Relaxed structures: Ba3Hf2MoO9

One point defect at a time was put into Ba3Hf2MoO9: O vacancy (next to 1 Hf and 1 Mo); Ba vacancy (site 2 of 2). The perfect cell has 30 atoms. Its lattice was held, and the atoms relaxed.

Ba3Hf2MoO9 (P-3m1), spin-polarized, relaxed in r2SCAN:
{"group": "P-3m1", "cell": {"a": 5.855, "c": 7.17}, "sites": [["Ba", "1a", 0, 0, 0], ["Ba", "2d", "1/3", "2/3", 0.3356], ["Hf", "2d", "1/3", "2/3", 0.8308], ["Mo", "1b", 0, 0, 0.5], ["O", "3e", 0, 0.5, 0], ["O", "6i", 0.1646, 0.3293, 0.6633]]}

Ba3Hf2MoO9 (P-3m1), spin-polarized, relaxed in PBEsol:
{"group": "P-3m1", "cell": {"a": 5.818, "c": 7.126}, "sites": [["Ba", "1a", 0, 0, 0], ["Ba", "2d", "1/3", "2/3", 0.3351], ["Hf", "2d", "1/3", "2/3", 0.8301], ["Mo", "1b", 0, 0, 0.5], ["O", "3e", 0, 0.5, 0], ["O", "6i", 0.164, 0.3279, 0.6624]]}

Ba3Hf2MoO9 (P-3m1), spin-polarized, relaxed in r2SCAN+D3(BJ)-ATM:
{"group": "P-3m1", "cell": {"a": 5.844, "c": 7.158}, "sites": [["Ba", "1a", 0, 0, 0], ["Ba", "2d", "1/3", "2/3", 0.6645], ["Hf", "2d", "1/3", "2/3", 0.1692], ["Mo", "1b", 0, 0, 0.5], ["O", "3e", 0, 0.5, 0], ["O", "6i", 0.1646, 0.3293, 0.3367]]}

A neutral O vacancy (next to 1 Hf and 1 Mo) in Ba3Hf2MoO9 (P-3m1), 30-atom cell, spin-polarized, relaxed in r2SCAN:
29
Lattice="5.8547 0 0 -2.9274 5.0704 0 0 0 14.3409" pbc="T T T"
O -1.452 2.528 0.001
O 1.473 2.53 0.021
Ba -2.907 5.059 0.006
O 0.012 5.064 0.001
Hf 2.953 1.675 1.22
O 1.496 0.815 2.449
O 4.427 0.824 2.379
Ba 0.049 3.352 2.363
O 2.97 3.368 2.449
Mo -2.911 5.061 3.602
Ba 2.96 1.671 4.718
O -0.04 1.726 4.771
O 1.413 4.243 4.771
Hf 0.067 3.342 6.028
O 2.8 0.058 7.06
O 4.277 2.617 7.06
Ba 5.844 0.006 7.238
O 1.385 2.58 7.241
Hf 2.931 1.688 8.399
O 4.409 0.835 9.484
O 1.464 0.834 9.565
O 2.937 3.385 9.565
Ba -0.008 3.385 9.653
Mo -2.917 5.064 10.757
O 0.012 1.672 11.923
O -1.456 4.221 11.949
O 1.485 4.224 11.923
Ba 2.936 1.685 11.952
Hf 0.008 3.376 13.132

A neutral O vacancy (next to 1 Hf and 1 Mo) in Ba3Hf2MoO9 (P-3m1), 30-atom cell, spin-polarized, relaxed in PBEsol:
29
Lattice="5.818 0 0 -2.909 5.0385 0 0 0 14.2512" pbc="T T T"
O 1.457 2.518 0.004
Ba -2.901 5.034 0.013
Hf 2.925 1.67 1.218
O 1.468 0.811 2.431
O 4.399 0.819 2.37
Ba 0.039 3.336 2.358
O 2.941 3.362 2.431
Mo -2.886 5.025 3.582
O -0.011 1.684 4.743
Ba 2.943 1.66 4.697
O 1.445 4.207 4.743
Hf 0.06 3.324 5.97
O 2.807 0.049 7.034
O 4.27 2.583 7.034
Ba -0.001 0 7.168
O 1.383 2.561 7.209
Hf 2.916 1.675 8.346
O 1.455 0.819 9.522
O 4.4 0.819 9.461
O 2.927 3.369 9.522
Ba -0.003 3.361 9.572
Mo -2.902 5.035 10.686
O -0.006 1.662 11.834
O 1.467 4.212 11.834
Ba 2.91 1.679 11.879
O -1.477 4.212 11.855
Hf 0.001 3.358 13.043
O -1.455 2.521 14.245
O -0.002 5.038 14.245

A neutral O vacancy (next to 1 Hf and 1 Mo) in Ba3Hf2MoO9 (P-3m1), 30-atom cell, spin-polarized, relaxed in r2SCAN+D3(BJ)-ATM:
29
Lattice="5.8441 0 0 -2.9221 5.0612 0 0 0 14.3159" pbc="T T T"
O -1.449 2.524 0
O 1.471 2.525 0.021
Ba -2.901 5.049 0.006
O 0.012 5.055 0
Hf 2.949 1.671 1.219
O 1.497 0.811 2.446
O 4.424 0.82 2.374
Ba 0.049 3.346 2.36
O 2.968 3.359 2.446
Mo -2.902 5.05 3.599
Ba 2.953 1.669 4.711
O -0.041 1.722 4.764
O 1.41 4.235 4.764
Hf 0.063 3.337 6.016
O 2.792 0.06 7.047
O 4.266 2.613 7.047
Ba 5.832 0.007 7.222
O 1.38 2.577 7.231
Hf 2.924 1.686 8.383
O 1.461 0.833 9.549
O 4.402 0.833 9.468
O 2.932 3.379 9.549
Ba -0.008 3.379 9.634
Mo -2.912 5.055 10.738
O 0.011 1.67 11.902
Ba 2.931 1.682 11.932
O -1.455 4.214 11.927
O 1.482 4.217 11.902
Hf 0.009 3.369 13.109

A neutral Ba vacancy (site 2 of 2) in Ba3Hf2MoO9 (P-3m1), 30-atom cell, spin-polarized, relaxed in r2SCAN:
29
Lattice="5.8547 0 0 -2.9274 5.0704 0 0 0 14.3409" pbc="T T T"
Ba 0 0 0.065
Hf 2.927 1.69 1.229
O 1.392 0.804 2.478
O 4.463 0.804 2.478
O 2.927 3.463 2.478
Mo 0 0 3.51
Ba 2.927 1.69 4.709
O 0 1.589 4.772
O -1.551 4.276 4.772
O 1.551 4.276 4.772
Hf 0 3.38 5.852
Ba 0 0 7.124
O -1.459 2.538 7.145
O 1.459 2.538 7.145
O 0 5.064 7.145
Hf 2.927 1.69 8.335
O 1.433 0.828 9.593
O 4.421 0.828 9.593
Ba 0 3.38 9.564
O 2.927 3.415 9.593
Mo 0 0 10.774
O 0 1.653 11.927
O -1.496 4.244 11.927
O 1.496 4.244 11.927
Ba 2.927 1.69 11.955
Hf 0 3.38 13.244
O 2.927 0.054 14.315
O 1.51 2.508 14.315
O 4.344 2.508 14.315

A neutral Ba vacancy (site 2 of 2) in Ba3Hf2MoO9 (P-3m1), 30-atom cell, spin-polarized, relaxed in PBEsol (doubtful):
29
Lattice="5.818 0 0 -2.909 5.0385 0 0 0 14.2512" pbc="T T T"
Ba 0 0 0.084
Hf 2.909 1.68 1.235
O 1.389 0.802 2.455
O 4.429 0.802 2.455
O 2.909 3.435 2.455
Mo 0 0 3.501
O 0 1.578 4.75
Ba 2.909 1.68 4.672
O -1.543 4.25 4.75
O 1.543 4.25 4.75
Hf 0 3.359 5.822
Ba 0 0 7.072
O -1.447 2.523 7.112
O 1.447 2.523 7.112
O 0 5.03 7.112
Hf 2.909 1.68 8.292
O 1.418 0.819 9.542
O 4.4 0.819 9.542
Ba 0 3.359 9.499
O 2.909 3.401 9.542
Mo 0 0 10.706
O 0 1.637 11.833
O -1.491 4.22 11.833
O 1.491 4.22 11.833
Ba 2.909 1.68 11.9
Hf 0 3.359 13.153
O 2.909 0.056 14.206
O 1.503 2.491 14.206
O 4.315 2.491 14.206

A neutral Ba vacancy (site 2 of 2) in Ba3Hf2MoO9 (P-3m1), 30-atom cell, spin-polarized, relaxed in r2SCAN+D3(BJ)-ATM:
29
Lattice="5.8441 0 0 -2.9221 5.0612 0 0 0 14.3159" pbc="T T T"
Ba 0 0 0.059
Hf 2.922 1.687 1.226
O 1.389 0.802 2.475
O 4.455 0.802 2.475
O 2.922 3.457 2.475
Mo 0 0 3.505
Ba 2.922 1.687 4.702
O 0 1.584 4.764
O -1.55 4.269 4.764
O 1.55 4.269 4.764
Hf 0 3.374 5.845
Ba 0 0 7.115
O -1.455 2.534 7.131
O 1.455 2.534 7.131
O 0 5.054 7.131
Hf 2.922 1.687 8.324
Ba 0 3.374 9.549
O 1.432 0.827 9.574
O 4.412 0.827 9.574
O 2.922 3.408 9.574
Mo 0 0 10.755
O 0 1.652 11.907
Ba 2.922 1.687 11.934
O -1.491 4.235 11.907
O 1.491 4.235 11.907
Hf 0 3.374 13.217
O 2.922 0.054 14.291
O 1.508 2.504 14.291
O 4.336 2.504 14.291
